BaHoFe2O5 (Pmma)

The starting structure is Crystallography Open Database 4113920.

VASP relaxed the atoms and the lattice in PBE+U, with PBE PAW potentials (O, Fe_pv, Ba_sv_GW, Ho_3), a 520 eV cutoff, Gaussian smearing of 0.05 eV, U = 5.3 eV on Fe d and 3×6×3 k-points along the computed cell's own vectors. r2SCAN was run once at that geometry, with no U, from the same starting spins. The spins are collinear and spin–orbit coupling is left out, so no moment has an orbital part. An atom's moment is the part within a sphere round it, so the atoms' moments needn't add up to the cell's. In a test, such moments on V to Ni lay typically 0.2 to 0.4 μB from measured ordered moments. In a test, a search of spin orders like the one below ended with antiparallel spins for three in four known antiferromagnets, and with parallel ones for seven in eight ferromagnets.

Computing times, on virtual CPUs of a shared Intel Xeon server
Method | k-points | Work | Runs | Total CPU time
PBE+U (VASP) | 3×6×3 | 1 cell of 18 atoms, relaxed | 13 | 3.1 h
r2SCAN (VASP) | 3×6×3 | 1 cell of 18 atoms, fixed geometry | 1 | 39 min
A total includes any relaxation, mostly from another method's geometry, and further runs for band edges, spin states, other properties or references, whose cells and meshes can differ.

The 4f electrons of Ho are frozen in the core, as in Ho³⁺, so no computed moment includes theirs. By Hund's rules the free ion has 10 μB, from spin and orbit together, and a crystal's field can lower that. The PBE+U formation energy is against the pure elements, each relaxed by the same method but with no U on Fe. It includes the fitted corrections of Wang et al. (2021) that the Materials Project uses: −0.687 eV for each O and −2.256 eV for each Fe. In a test on known compounds, such values lay typically 0.05 eV per atom from measured enthalpies, and over 0.18 in one case of ten. It doesn't show whether the crystal is stable against other compounds.

The crystal is orthorhombic (Pmma). Its 18-atom cell in extended XYZ format, in Å:
18
Lattice="7.879 0 0 0 3.9607 0 0 0 7.7285" pbc="T T T"
O 1.97 1.98 0.118
O 5.909 1.98 7.61
O 1.97 0 2.455
O 5.909 0 5.274
O 5.909 0 2.461
O 1.97 0 5.268
O 0.043 1.98 2.469
O 3.896 1.98 2.469
O 3.983 1.98 5.26
O 7.836 1.98 5.26
Fe 1.97 1.98 2.032
Fe 5.909 1.98 5.696
Fe 5.909 1.98 2.183
Fe 1.97 1.98 5.545
Ba 0 0 0
Ba 3.939 0 0
Ho 0 0 3.864
Ho 3.939 0 3.864

Spin moments in μB, without the 4f electrons of Ho, in the same order of atoms:
PBE+U: 0.18 −0.18 0.16 −0.16 −0.08 0.08 0.05 0.05 −0.05 −0.05 4.17 −4.17 −3.76 3.76 0.00 0.00 0.00 0.00
r2SCAN: 0.21 −0.21 0.19 −0.19 −0.15 0.15 0.02 0.02 −0.02 −0.02 3.93 −3.93 −3.69 3.69 0.00 0.00 0.00 0.00

Property | Method and value
Net spin moment of the 18-atom cell, without the 4f electrons of Ho | PBE+U gives 0.00 μB, r2SCAN gives 0.01 μB
Formation energy | PBE+U gives −2.605 eV/atom
Volume | PBE+U gives 13.40 Å³ per atom

In PBE+U the state given has antiparallel spins that cancel, and a gap at the computed k-points. Its spins started with sizes of 5 μB on Fe. The crystal was first relaxed from a start with parallel spins, and two other patterns of signs were then tried at that geometry. The lower lay 64 meV per atom of Fe below the first state, so it was relaxed in its turn and is the one given. The first had parallel spins, with a net moment of 18.00 μB for this cell. An order that wasn't tried may lie lower. The relaxation kept the symmetry of the atoms and their starting spins. Any distortions of under 0.02 Å were then averaged out.

The measured lattice constant a is 8.0226 Å (Woodward et al., 2003), while PBE+U gives 7.879 Å. The measured lattice constant b is 3.8489 Å (Woodward et al., 2003), while PBE+U gives 3.961 Å. The measured lattice constant c is 7.5425 Å (Woodward et al., 2003), while PBE+U gives 7.729 Å.